Relaxed structures: Si5Ge4Sn

Hydrostatic pressure was applied to Si5Ge4Sn. The atoms and the lattice relaxed at each pressure.

Si5Ge4Sn (R3m), relaxed in LAK (VASP):
{"group": "R3m", "cell": {"a": 4.031, "c": 49.674}, "sites": [["Ge", "3a", 0, 0, 0.2975], ["Ge", "3a", 0, 0, 0.3474], ["Ge", "3a", 0, 0, 0.5486], ["Ge", "3a", 0, 0, 0.9469], ["Si", "3a", 0, 0, 0.1035], ["Si", "3a", 0, 0, 0.1512], ["Si", "3a", 0, 0, 0.4994], ["Si", "3a", 0, 0, 0.7554], ["Si", "3a", 0, 0, 0.8979], ["Sn", "3a", 0, 0, 0.7024]]}

Si5Ge4Sn (R3m), at 1 GPa, relaxed in r2SCAN (VASP):
{"group": "R3m", "cell": {"a": 3.964, "c": 48.834}, "sites": [["Ge", "3a", 0, 0, 0.0531], ["Ge", "3a", 0, 0, 0.4512], ["Ge", "3a", 0, 0, 0.6531], ["Ge", "3a", 0, 0, 0.7027], ["Si", "3a", 0, 0, 0.102], ["Si", "3a", 0, 0, 0.2448], ["Si", "3a", 0, 0, 0.5003], ["Si", "3a", 0, 0, 0.8485], ["Si", "3a", 0, 0, 0.8966], ["Sn", "3a", 0, 0, 0.2977]]}

Si5Ge4Sn (R3m), at 1 GPa, relaxed in PBEsol (VASP):
{"group": "R3m", "cell": {"a": 3.955, "c": 48.769}, "sites": [["Ge", "3a", 0, 0, 0.2972], ["Ge", "3a", 0, 0, 0.3468], ["Ge", "3a", 0, 0, 0.5487], ["Ge", "3a", 0, 0, 0.9467], ["Si", "3a", 0, 0, 0.1035], ["Si", "3a", 0, 0, 0.1516], ["Si", "3a", 0, 0, 0.4995], ["Si", "3a", 0, 0, 0.7556], ["Si", "3a", 0, 0, 0.8978], ["Sn", "3a", 0, 0, 0.7028]]}

Si5Ge4Sn (R3m), at 1 GPa, relaxed in LAK (VASP):
{"group": "R3m", "cell": {"a": 4.013, "c": 49.47}, "sites": [["Ge", "3a", 0, 0, 0.0532], ["Ge", "3a", 0, 0, 0.4514], ["Ge", "3a", 0, 0, 0.6527], ["Ge", "3a", 0, 0, 0.7026], ["Si", "3a", 0, 0, 0.1021], ["Si", "3a", 0, 0, 0.2446], ["Si", "3a", 0, 0, 0.5006], ["Si", "3a", 0, 0, 0.8488], ["Si", "3a", 0, 0, 0.8965], ["Sn", "3a", 0, 0, 0.2976]]}

Si5Ge4Sn (R3m), at 1 GPa, relaxed in LDA (SIESTA):
{"group": "R3m", "cell": {"a": 3.947, "c": 48.617}, "sites": [["Ge", "3a", 0, 0, 0.0533], ["Ge", "3a", 0, 0, 0.4514], ["Ge", "3a", 0, 0, 0.653], ["Ge", "3a", 0, 0, 0.7028], ["Si", "3a", 0, 0, 0.1023], ["Si", "3a", 0, 0, 0.2444], ["Si", "3a", 0, 0, 0.5006], ["Si", "3a", 0, 0, 0.8484], ["Si", "3a", 0, 0, 0.8966], ["Sn", "3a", 0, 0, 0.2972]]}

Si5Ge4Sn (R3m), at 2 GPa, relaxed in r2SCAN (VASP):
{"group": "R3m", "cell": {"a": 3.948, "c": 48.65}, "sites": [["Ge", "3a", 0, 0, 0.0531], ["Ge", "3a", 0, 0, 0.4512], ["Ge", "3a", 0, 0, 0.6532], ["Ge", "3a", 0, 0, 0.7027], ["Si", "3a", 0, 0, 0.102], ["Si", "3a", 0, 0, 0.2448], ["Si", "3a", 0, 0, 0.5004], ["Si", "3a", 0, 0, 0.8485], ["Si", "3a", 0, 0, 0.8967], ["Sn", "3a", 0, 0, 0.2977]]}

Si5Ge4Sn (R3m), at 2 GPa, relaxed in PBEsol (VASP):
{"group": "R3m", "cell": {"a": 3.938, "c": 48.579}, "sites": [["Ge", "3a", 0, 0, 0.0533], ["Ge", "3a", 0, 0, 0.4514], ["Ge", "3a", 0, 0, 0.6533], ["Ge", "3a", 0, 0, 0.7029], ["Si", "3a", 0, 0, 0.1023], ["Si", "3a", 0, 0, 0.2443], ["Si", "3a", 0, 0, 0.5005], ["Si", "3a", 0, 0, 0.8483], ["Si", "3a", 0, 0, 0.8965], ["Sn", "3a", 0, 0, 0.2971]]}

Si5Ge4Sn (R3m), at 2 GPa, relaxed in LAK (VASP):
{"group": "R3m", "cell": {"a": 3.996, "c": 49.276}, "sites": [["Ge", "3a", 0, 0, 0.2974], ["Ge", "3a", 0, 0, 0.3473], ["Ge", "3a", 0, 0, 0.5486], ["Ge", "3a", 0, 0, 0.9468], ["Si", "3a", 0, 0, 0.1035], ["Si", "3a", 0, 0, 0.1513], ["Si", "3a", 0, 0, 0.4994], ["Si", "3a", 0, 0, 0.7555], ["Si", "3a", 0, 0, 0.8979], ["Sn", "3a", 0, 0, 0.7025]]}

Si5Ge4Sn (R3m), at 2 GPa, relaxed in LDA (SIESTA):
{"group": "R3m", "cell": {"a": 3.931, "c": 48.429}, "sites": [["Ge", "3a", 0, 0, 0.0533], ["Ge", "3a", 0, 0, 0.4514], ["Ge", "3a", 0, 0, 0.6531], ["Ge", "3a", 0, 0, 0.7028], ["Si", "3a", 0, 0, 0.1023], ["Si", "3a", 0, 0, 0.2443], ["Si", "3a", 0, 0, 0.5006], ["Si", "3a", 0, 0, 0.8484], ["Si", "3a", 0, 0, 0.8966], ["Sn", "3a", 0, 0, 0.2971]]}

Si5Ge4Sn (R3m), at 4 GPa, relaxed in r2SCAN (VASP):
{"group": "R3m", "cell": {"a": 3.919, "c": 48.316}, "sites": [["Ge", "3a", 0, 0, 0.0531], ["Ge", "3a", 0, 0, 0.4512], ["Ge", "3a", 0, 0, 0.6532], ["Ge", "3a", 0, 0, 0.7028], ["Si", "3a", 0, 0, 0.1021], ["Si", "3a", 0, 0, 0.2447], ["Si", "3a", 0, 0, 0.5004], ["Si", "3a", 0, 0, 0.8484], ["Si", "3a", 0, 0, 0.8966], ["Sn", "3a", 0, 0, 0.2975]]}

Si5Ge4Sn (R3m), at 4 GPa, relaxed in PBEsol (VASP):
{"group": "R3m", "cell": {"a": 3.907, "c": 48.23}, "sites": [["Ge", "3a", 0, 0, 0.2971], ["Ge", "3a", 0, 0, 0.3466], ["Ge", "3a", 0, 0, 0.5486], ["Ge", "3a", 0, 0, 0.9465], ["Si", "3a", 0, 0, 0.1035], ["Si", "3a", 0, 0, 0.1517], ["Si", "3a", 0, 0, 0.4994], ["Si", "3a", 0, 0, 0.7558], ["Si", "3a", 0, 0, 0.8976], ["Sn", "3a", 0, 0, 0.7031]]}

Si5Ge4Sn (R3m), at 4 GPa, relaxed in LAK (VASP):
{"group": "R3m", "cell": {"a": 3.965, "c": 48.918}, "sites": [["Ge", "3a", 0, 0, 0.2974], ["Ge", "3a", 0, 0, 0.3472], ["Ge", "3a", 0, 0, 0.5485], ["Ge", "3a", 0, 0, 0.9468], ["Si", "3a", 0, 0, 0.1035], ["Si", "3a", 0, 0, 0.1513], ["Si", "3a", 0, 0, 0.4993], ["Si", "3a", 0, 0, 0.7556], ["Si", "3a", 0, 0, 0.8978], ["Sn", "3a", 0, 0, 0.7026]]}

Si5Ge4Sn (R3m), at 4 GPa, relaxed in LDA (SIESTA):
{"group": "R3m", "cell": {"a": 3.901, "c": 48.082}, "sites": [["Ge", "3a", 0, 0, 0.2971], ["Ge", "3a", 0, 0, 0.3468], ["Ge", "3a", 0, 0, 0.5485], ["Ge", "3a", 0, 0, 0.9466], ["Si", "3a", 0, 0, 0.1035], ["Si", "3a", 0, 0, 0.1517], ["Si", "3a", 0, 0, 0.4993], ["Si", "3a", 0, 0, 0.7558], ["Si", "3a", 0, 0, 0.8976], ["Sn", "3a", 0, 0, 0.7031]]}
